Relaxed structures: GaN

Films of GaN with (11-20) faces were cut to different thicknesses. Each has the bulk's composition, and bare surfaces. The in-plane lattice was held at the bulk's, and all atoms relaxed.

The (11-20) surface of GaN (R-3m), 4.7 Å film, relaxed in PBEsol (VASP):
12
Lattice="5.824 0.0001 0 -1.7003 5.1784 0 0 0 16.1469" pbc="T T F"
Ga 4.171 0.338 6.445
Ga -0.048 4.84 6.445
N 4.392 2.303 6.695
N -0.269 2.875 6.695
N 0.657 0.257 8.073
Ga 0.96 2.217 8.073
Ga 3.164 2.961 8.073
N 3.466 4.921 8.073
N 4.392 2.303 9.452
N -0.269 2.875 9.452
Ga 4.171 0.338 9.702
Ga -0.048 4.84 9.702

The (11-20) surface of GaN (R-3m), 6.3 Å film, relaxed in PBEsol (VASP):
16
Lattice="5.824 0.0001 0 -1.7003 5.1784 0 0 0 17.7203" pbc="T T F"
N 4.314 2.346 6.531
N -0.19 2.832 6.531
Ga 3.964 0.541 6.706
Ga 0.16 4.638 6.706
N 0.691 0.25 8.049
Ga 0.911 2.221 8.015
Ga 3.213 2.958 8.015
N 3.432 4.929 8.049
Ga 4.063 0.369 9.705
N 4.282 2.34 9.672
N -0.159 2.839 9.672
Ga 0.061 4.81 9.705
Ga 1.01 2.049 11.014
Ga 3.114 3.13 11.014
N 0.66 0.243 11.189
N 3.464 4.935 11.189

The (11-20) surface of GaN (R-3m), 7.9 Å film, relaxed in PBEsol (VASP):
20
Lattice="5.824 0.0001 0 -1.7003 5.1784 0 0 0 19.2937" pbc="T T F"
Ga 4.274 0.302 6.326
Ga -0.151 4.876 6.326
N 4.404 2.271 6.692
N -0.28 2.907 6.692
N 0.681 0.255 8.114
Ga 0.933 2.213 8.052
Ga 3.191 2.966 8.052
N 3.442 4.924 8.114
Ga 4.065 0.366 9.647
N 4.306 2.346 9.647
N -0.183 2.832 9.647
Ga 0.059 4.812 9.647
N 0.681 0.255 11.18
Ga 0.933 2.213 11.241
Ga 3.191 2.966 11.241
N 3.442 4.924 11.18
N 4.404 2.271 12.601
N -0.28 2.907 12.601
Ga 4.274 0.302 12.967
Ga -0.151 4.876 12.967

The (11-20) surface of GaN (R-3m), 9.4 Å film, relaxed in PBEsol (VASP):
24
Lattice="5.824 0.0001 0 -1.7003 5.1784 0 0 0 20.8672" pbc="T T F"
N 4.316 2.344 6.531
N -0.192 2.835 6.531
Ga 3.965 0.541 6.69
Ga 0.158 4.638 6.69
N 0.691 0.255 8.05
Ga 0.907 2.231 8.03
Ga 3.217 2.947 8.03
N 3.432 4.924 8.05
Ga 4.07 0.38 9.659
N 4.261 2.355 9.657
N -0.137 2.824 9.657
Ga 0.053 4.798 9.659
N 0.713 0.235 11.211
Ga 0.903 2.209 11.208
Ga 3.22 2.969 11.208
N 3.411 4.944 11.211
Ga 4.067 0.358 12.837
N 4.283 2.334 12.817
N -0.159 2.844 12.817
Ga 0.056 4.82 12.837
Ga 1.009 2.049 14.178
Ga 3.115 3.13 14.178
N 0.658 0.245 14.336
N 3.465 4.933 14.336
